Relaxed structures: Sc2NbB6

In Sc2NbB6, a fraction x of the Sc atoms was replaced by Hf. Every composition used one cell of 9 atoms with 2 of these sites, and the atoms and the lattice relaxed.

Sc2NbB6 (P6/mmm), relaxed in BLYP (Quantum ESPRESSO):
{"group": "P6/mmm", "cell": {"a": 5.436, "c": 3.503}, "sites": [["B", "6k", 0, 0.3309, 0.5], ["Nb", "1a", 0, 0, 0], ["Sc", "2c", "1/3", "2/3", 0]]}

Sc2NbB6 (P6/mmm), relaxed in OFR2 (VASP):
{"group": "P6/mmm", "cell": {"a": 5.397, "c": 3.422}, "sites": [["B", "6k", 0, 0.331, 0.5], ["Nb", "1a", 0, 0, 0], ["Sc", "2c", "1/3", "2/3", 0]]}

Sc2NbB6 (P6/mmm), relaxed in HSE06 (VASP):
{"group": "P6/mmm", "cell": {"a": 5.38, "c": 3.418}, "sites": [["B", "6k", 0, 0.3306, 0.5], ["Nb", "1a", 0, 0, 0], ["Sc", "2c", "1/3", "2/3", 0]]}

HfScNbB6 (P-6m2), relaxed in PBEsol (GPAW):
{"group": "P-6m2", "cell": {"a": 5.374, "c": 3.394}, "sites": [["B", "6m", 0.3354, 0.0009, 0.5], ["Hf", "1a", 0, 0, 0], ["Nb", "1e", "2/3", "1/3", 0], ["Sc", "1c", "1/3", "2/3", 0]]}

HfScNbB6 (P-6m2), relaxed in BLYP (Quantum ESPRESSO):
{"group": "P-6m2", "cell": {"a": 5.438, "c": 3.507}, "sites": [["B", "6m", 0.3351, 0.0008, 0.5], ["Hf", "1a", 0, 0, 0], ["Nb", "1e", "2/3", "1/3", 0], ["Sc", "1c", "1/3", "2/3", 0]]}

HfScNbB6 (P-6m2), relaxed in OFR2 (VASP):
{"group": "P-6m2", "cell": {"a": 5.392, "c": 3.419}, "sites": [["B", "6m", 0.335, 0.0009, 0.5], ["Hf", "1a", 0, 0, 0], ["Nb", "1e", "2/3", "1/3", 0], ["Sc", "1c", "1/3", "2/3", 0]]}

HfScNbB6 (P-6m2), relaxed in HSE06 (VASP):
{"group": "P-6m2", "cell": {"a": 5.377, "c": 3.415}, "sites": [["B", "6m", 0.3352, 0.0012, 0.5], ["Hf", "1a", 0, 0, 0], ["Nb", "1e", "2/3", "1/3", 0], ["Sc", "1c", "1/3", "2/3", 0]]}

Hf2NbB6 (P6/mmm), relaxed in PBEsol (GPAW):
{"group": "P6/mmm", "cell": {"a": 5.398, "c": 3.396}, "sites": [["B", "6k", 0, 0.3318, 0.5], ["Hf", "2c", "1/3", "2/3", 0], ["Nb", "1a", 0, 0, 0]]}

Hf2NbB6 (P6/mmm), relaxed in BLYP (Quantum ESPRESSO):
{"group": "P6/mmm", "cell": {"a": 5.455, "c": 3.514}, "sites": [["B", "6k", 0, 0.3323, 0.5], ["Hf", "2c", "1/3", "2/3", 0], ["Nb", "1a", 0, 0, 0]]}

Hf2NbB6 (P6/mmm), relaxed in OFR2 (VASP):
{"group": "P6/mmm", "cell": {"a": 5.406, "c": 3.413}, "sites": [["B", "6k", 0, 0.3323, 0.5], ["Hf", "2c", "1/3", "2/3", 0], ["Nb", "1a", 0, 0, 0]]}

Hf2NbB6 (P6/mmm), relaxed in HSE06 (VASP):
{"group": "P6/mmm", "cell": {"a": 5.393, "c": 3.405}, "sites": [["B", "6k", 0, 0.3321, 0.5], ["Hf", "2c", "1/3", "2/3", 0], ["Nb", "1a", 0, 0, 0]]}
